Magnetic moments of NbNi12In3 (P4/mmm)

The starting structure is that of NbNi12Ga3 (P4/mmm), with Ga replaced by In.

VASP relaxed the atoms and the lattice in PBE, with PBE PAW potentials (Ni_pv, Nb_pv, In_d), a 520 eV cutoff, Gaussian smearing of 0.1 eV and 7×7×2 k-points along the computed cell's own vectors. The spins are collinear and spin–orbit coupling is left out, so no moment has an orbital part. An atom's moment is the part within a sphere round it, so the atoms' moments needn't add up to the cell's.

Computing times, on virtual CPUs of a shared server
Method | k-points | Work | Runs | Total CPU time
PBE (VASP) | 7×7×2 | 1 cell of 16 atoms, relaxed | 4 | 2.8 h
A total includes any relaxation, mostly from another method's geometry, and further runs for band edges, spin states, other properties or references, whose cells and meshes can differ.

The PBE formation energy is against the pure elements, each relaxed by the same method, and has no fitted corrections. In a test on known compounds, such values lay typically 0.05 eV per atom from measured enthalpies, and over 0.18 in one case of ten. It doesn't show whether the crystal is stable against other compounds.

The crystal is tetragonal, P4/mmm (No. 123), with a = 3.714 Å, c = 14.867 Å. These and the sites are of the conventional cell, and the computed one has 16 atoms.

Element | Site | Position | Spin moment in PBE (μB)
Ni | 1c | 1/2, 1/2, 0 | 0.01
Ni | 2h | 1/2, 1/2, 0.2472 | 0.09
Ni | 1d | 1/2, 1/2, 1/2 | 0.26
Ni | 4i | 0, 1/2, 0.1193 | 0.02
Ni | 4i | 0, 1/2, 0.3737 | 0.22
Nb | 1a | 0, 0, 0 | −0.02
In | 2g | 0, 0, 0.2484 | −0.01
In | 1b | 0, 0, 1/2 | −0.02

Net spin moment of the 16-atom cell: PBE gives 1.20 μB
Formation energy: PBE gives −0.130 eV/atom
Volume: PBE gives 12.82 Å³ per atom

In PBE the state given has parallel spins, and no gap or one of under 0.1 eV. Its spins started with sizes of 1.5 μB on Ni. The crystal was first relaxed from a start with parallel spins, and two other patterns of signs were then tried at that geometry. Both ended with much the same moments as the first. An order that wasn't tried may lie lower. The relaxation kept the symmetry of the atoms and their starting spins. Any distortions of under 0.02 Å were then averaged out.